Relaxed structures: Mg2Pb3S3Se2

Biaxial strain was applied to Mg2Pb3S3Se2 in the (10-10) plane. Positive strain is tensile. Indices refer to the conventional cell of the ordered crystal (R-3m). The atoms and the rest of the lattice relaxed, so that the only stress is the imposed one.

Mg2Pb3S3Se2 (R-3m), relaxed in LDA (CP2K):
{"group": "R-3m", "cell": {"a": 3.997, "c": 49.433}, "sites": [["Mg", "6c", 0, 0, 0.3967], ["Pb", "3a", 0, 0, 0], ["Pb", "6c", 0, 0, 0.2014], ["S", "3b", 0, 0, 0.5], ["S", "6c", 0, 0, 0.2974], ["Se", "6c", 0, 0, 0.0935]]}

Mg2Pb3S3Se2 (R-3m), -2% biaxial strain in the (10-10) plane, relaxed in HSE06 (our DFT code):
{"group": "C2/m", "cell": {"a": 7.157, "b": 3.972, "c": 16.702, "beta": 97.88}, "sites": [["Mg", "4i", 0.1082, 0.5, 0.8099], ["Pb", "2a", 0, 0, 0], ["Pb", "4i", 0.2038, 0, 0.6057], ["S", "2d", 0, 0.5, 0.5], ["S", "4i", 0.2054, 0.5, 0.1089], ["Se", "4i", 0.0864, 0, 0.2778]]}

Mg2Pb3S3Se2 (R-3m), -2% biaxial strain in the (10-10) plane, relaxed in PBEsol (our DFT code):
{"group": "C2/m", "cell": {"a": 7.11, "b": 3.945, "c": 16.549, "beta": 97.72}, "sites": [["Mg", "4i", 0.1071, 0.5, 0.8101], ["Pb", "2a", 0, 0, 0], ["Pb", "4i", 0.2035, 0, 0.6053], ["S", "2d", 0, 0.5, 0.5], ["S", "4i", 0.2047, 0.5, 0.109], ["Se", "4i", 0.0877, 0, 0.278]]}

Mg2Pb3S3Se2 (R-3m), -2% biaxial strain in the (10-10) plane, relaxed in r2SCAN (our DFT code):
{"group": "C2/m", "cell": {"a": 7.159, "b": 3.973, "c": 16.765, "beta": 97.82}, "sites": [["Mg", "4i", 0.108, 0.5, 0.8097], ["Pb", "2a", 0, 0, 0], ["Pb", "4i", 0.2039, 0, 0.6056], ["S", "2d", 0, 0.5, 0.5], ["S", "4i", 0.2054, 0.5, 0.1092], ["Se", "4i", 0.0864, 0, 0.2778]]}

Mg2Pb3S3Se2 (R-3m), -2% biaxial strain in the (10-10) plane, relaxed in LDA (CP2K):
{"group": "C2/m", "cell": {"a": 7.051, "b": 3.917, "c": 16.29, "beta": 97.76}, "sites": [["Mg", "4i", 0.1061, 0.5, 0.8098], ["Pb", "2a", 0, 0, 0], ["Pb", "4i", 0.2027, 0, 0.6042], ["S", "2d", 0, 0.5, 0.5], ["S", "4i", 0.204, 0.5, 0.1078], ["Se", "4i", 0.0891, 0, 0.2802]]}

Mg2Pb3S3Se2 (R-3m), -1% biaxial strain in the (10-10) plane, relaxed in HSE06 (our DFT code):
{"group": "C2/m", "cell": {"a": 7.088, "b": 4.013, "c": 16.873, "beta": 97.88}, "sites": [["Mg", "4i", 0.1056, 0.5, 0.8099], ["Pb", "2a", 0, 0, 0], ["Pb", "4i", 0.2028, 0, 0.6057], ["S", "2d", 0, 0.5, 0.5], ["S", "4i", 0.2042, 0.5, 0.109], ["Se", "4i", 0.0896, 0, 0.2779]]}

Mg2Pb3S3Se2 (R-3m), -1% biaxial strain in the (10-10) plane, relaxed in PBEsol (our DFT code):
{"group": "C2/m", "cell": {"a": 7.04, "b": 3.985, "c": 16.722, "beta": 97.81}, "sites": [["Mg", "4i", 0.1052, 0.5, 0.8101], ["Pb", "2a", 0, 0, 0], ["Pb", "4i", 0.2027, 0, 0.6053], ["S", "2d", 0, 0.5, 0.5], ["S", "4i", 0.2038, 0.5, 0.109], ["Se", "4i", 0.0903, 0, 0.2782]]}

Mg2Pb3S3Se2 (R-3m), -1% biaxial strain in the (10-10) plane, relaxed in r2SCAN (our DFT code):
{"group": "C2/m", "cell": {"a": 7.088, "b": 4.013, "c": 16.937, "beta": 97.84}, "sites": [["Mg", "4i", 0.1055, 0.5, 0.8097], ["Pb", "2a", 0, 0, 0], ["Pb", "4i", 0.2029, 0, 0.6057], ["S", "2d", 0, 0.5, 0.5], ["S", "4i", 0.2042, 0.5, 0.1092], ["Se", "4i", 0.0896, 0, 0.2779]]}

Mg2Pb3S3Se2 (R-3m), +1% biaxial strain in the (10-10) plane, relaxed in HSE06 (our DFT code):
{"group": "C2/m", "cell": {"a": 6.959, "b": 4.094, "c": 17.215, "beta": 97.9}, "sites": [["Mg", "4i", 0.101, 0.5, 0.8097], ["Pb", "2a", 0, 0, 0], ["Pb", "4i", 0.201, 0, 0.6057], ["S", "2d", 0, 0.5, 0.5], ["S", "4i", 0.202, 0.5, 0.1089], ["Se", "4i", 0.0958, 0, 0.2783]]}

Mg2Pb3S3Se2 (R-3m), +1% biaxial strain in the (10-10) plane, relaxed in PBEsol (our DFT code):
{"group": "C2/m", "cell": {"a": 6.908, "b": 4.066, "c": 17.068, "beta": 98.01}, "sites": [["Mg", "4i", 0.1016, 0.5, 0.8099], ["Pb", "2a", 0, 0, 0], ["Pb", "4i", 0.2009, 0, 0.6053], ["S", "2d", 0, 0.5, 0.5], ["S", "4i", 0.2023, 0.5, 0.1089], ["Se", "4i", 0.0952, 0, 0.2785]]}

Mg2Pb3S3Se2 (R-3m), +1% biaxial strain in the (10-10) plane, relaxed in r2SCAN (our DFT code):
{"group": "C2/m", "cell": {"a": 6.959, "b": 4.094, "c": 17.281, "beta": 97.88}, "sites": [["Mg", "4i", 0.1011, 0.5, 0.8096], ["Pb", "2a", 0, 0, 0], ["Pb", "4i", 0.2009, 0, 0.6056], ["S", "2d", 0, 0.5, 0.5], ["S", "4i", 0.202, 0.5, 0.1091], ["Se", "4i", 0.0957, 0, 0.2781]]}

Mg2Pb3S3Se2 (R-3m), +2% biaxial strain in the (10-10) plane, relaxed in HSE06 (our DFT code):
{"group": "C2/m", "cell": {"a": 6.9, "b": 4.135, "c": 17.385, "beta": 97.9}, "sites": [["Mg", "4i", 0.0989, 0.5, 0.8096], ["Pb", "2a", 0, 0, 0], ["Pb", "4i", 0.2002, 0, 0.6056], ["S", "2d", 0, 0.5, 0.5], ["S", "4i", 0.2008, 0.5, 0.1088], ["Se", "4i", 0.0988, 0, 0.2785]]}

Mg2Pb3S3Se2 (R-3m), +2% biaxial strain in the (10-10) plane, relaxed in PBEsol (our DFT code):
{"group": "C2/m", "cell": {"a": 6.845, "b": 4.106, "c": 17.241, "beta": 98.12}, "sites": [["Mg", "4i", 0.0999, 0.5, 0.8098], ["Pb", "2a", 0, 0, 0], ["Pb", "4i", 0.2, 0, 0.6052], ["S", "2d", 0, 0.5, 0.5], ["S", "4i", 0.2015, 0.5, 0.1088], ["Se", "4i", 0.0977, 0, 0.2787]]}

Mg2Pb3S3Se2 (R-3m), +2% biaxial strain in the (10-10) plane, relaxed in r2SCAN (our DFT code):
{"group": "C2/m", "cell": {"a": 6.899, "b": 4.135, "c": 17.453, "beta": 97.9}, "sites": [["Mg", "4i", 0.099, 0.5, 0.8095], ["Pb", "2a", 0, 0, 0], ["Pb", "4i", 0.2, 0, 0.6056], ["S", "2d", 0, 0.5, 0.5], ["S", "4i", 0.201, 0.5, 0.109], ["Se", "4i", 0.0987, 0, 0.2783]]}

Mg2Pb3S3Se2 (R-3m), +2% biaxial strain in the (10-10) plane, relaxed in HISS (our DFT code):
{"group": "C2/m", "cell": {"a": 6.886, "b": 4.127, "c": 17.342, "beta": 97.86}, "sites": [["Mg", "4i", 0.0987, 0.5, 0.8095], ["Pb", "2a", 0, 0, 0], ["Pb", "4i", 0.2002, 0, 0.6054], ["S", "2d", 0, 0.5, 0.5], ["S", "4i", 0.2005, 0.5, 0.1084], ["Se", "4i", 0.0993, 0, 0.2791]]}

Mg2Pb3S3Se2 (R-3m), +2% biaxial strain in the (10-10) plane, relaxed in LDA (CP2K):
{"group": "C2/m", "cell": {"a": 6.806, "b": 4.077, "c": 16.973, "beta": 98.21}, "sites": [["Mg", "4i", 0.1017, 0.5, 0.809], ["Pb", "2a", 0, 0, 0], ["Pb", "4i", 0.2004, 0, 0.604], ["S", "2d", 0, 0.5, 0.5], ["S", "4i", 0.2009, 0.5, 0.1079], ["Se", "4i", 0.0971, 0, 0.2811]]}

Mg2Pb3S3Se2 (R-3m), +2% biaxial strain in the (10-10) plane, other dimensions held, relaxed in HSE06 (our DFT code):
{"group": "C2/m", "cell": {"a": 7.021, "b": 4.135, "c": 17.379, "beta": 97.74}, "sites": [["Mg", "4i", 0.1002, 0.5, 0.8095], ["Pb", "2a", 0, 0, 0], ["Pb", "4i", 0.2008, 0, 0.6055], ["S", "2d", 0, 0.5, 0.5], ["S", "4i", 0.2014, 0.5, 0.1087], ["Se", "4i", 0.0968, 0, 0.2786]]}

Mg2Pb3S3Se2 (R-3m), +2% biaxial strain in the (10-10) plane, other dimensions held, relaxed in PBEsol (our DFT code):
{"group": "C2/m", "cell": {"a": 6.973, "b": 4.106, "c": 17.226, "beta": 97.75}, "sites": [["Mg", "4i", 0.1009, 0.5, 0.8097], ["Pb", "2a", 0, 0, 0], ["Pb", "4i", 0.2007, 0, 0.6051], ["S", "2d", 0, 0.5, 0.5], ["S", "4i", 0.2018, 0.5, 0.1087], ["Se", "4i", 0.0963, 0, 0.279]]}

Mg2Pb3S3Se2 (R-3m), +2% biaxial strain in the (10-10) plane, other dimensions held, relaxed in r2SCAN (our DFT code):
{"group": "C2/m", "cell": {"a": 7.021, "b": 4.135, "c": 17.445, "beta": 97.71}, "sites": [["Mg", "4i", 0.1003, 0.5, 0.8094], ["Pb", "2a", 0, 0, 0], ["Pb", "4i", 0.2007, 0, 0.6055], ["S", "2d", 0, 0.5, 0.5], ["S", "4i", 0.2015, 0.5, 0.1089], ["Se", "4i", 0.0967, 0, 0.2785]]}
